Crystal record: Ga4AlP2As3 (R3m)

The starting structure is that of GaAs (F-43m), with 1/5 of the Ga replaced by Al and 2/5 of the As replaced by P in one ordered arrangement.

Method
We optimised the atoms and lattice with plane-wave LDA in VASP, keeping the symmetry. We then ran the hybrid HSE06 (VASP) on the result. For comparison we relaxed it with the machine-learned potential PET-OMat-S.

Computing times, on virtual CPUs of a shared server
Method | k-points | One run
LDA (VASP) | 7×7×7 | 4.1 min on 1 CPU
r2SCAN (VASP) | 7×7×7 | 13 min on 2 CPUs
HSE06 (VASP) | 4×4×4 | 14 min on 16 CPUs
PET-OMat-S | n/a | under 1 s on 1 CPU
One run is the wall time to compute the 10-atom cell from scratch, at fixed geometry with those k-points, plus any analysis of its bands, orbitals and charges, which differs between methods.

The formation energy's elemental references include orthorhombic P.

Structure
The crystal is trigonal (R3m). Its primitive cell in extended XYZ format, in Å:
10
Lattice="1.9572 3.3899 0 -1.9572 3.3899 0 0 -2.2599 15.9645" pbc="T T T"
Al 0 4.52 6.381
P 0 2.26 5.639
P 0 4.52 8.739
Ga 0 0 0.033
Ga 0 2.26 3.294
Ga 0 0 9.479
Ga 0 2.26 12.739
As 0 0 2.456
As 0 0 11.907
As 0 2.26 15.164

Properties
Property | Method and value
Band gap (eV) | LDA gives 0.90, HSE06 gives 1.85
Formation energy (eV/atom) | LDA gives −0.386, PET-OMat-S gives −0.399
Volume per atom (Å³) | LDA gives 21.18, PET-OMat-S gives 22.57
Bulk modulus (GPa) | LDA gives 81, PET-OMat-S gives 67

In LDA the gap is direct; the valence edge is mainly As p; the conduction edge is mainly Ga s and P s.

Stability
At 0 K, LDA finds no imaginary vibration at the zone centre.